Relaxed structures: NiPtS2

In NiPtS2, every Pt atom was replaced by Co, Ge, Sn or Pb. Each began in the structure of NiPtS2, and the atoms and the lattice relaxed within its symmetry.

NiGeS2 (P-3m1), held on the lattice of NiPtS2, relaxed in PBEsol (VASP):
{"group": "P-3m1", "cell": {"a": 3.555, "c": 5.281}, "sites": [["Ge", "1a", 0, 0, 0], ["Ni", "1b", 0, 0, 0.5], ["S", "2d", "1/3", "2/3", 0.2855]]}
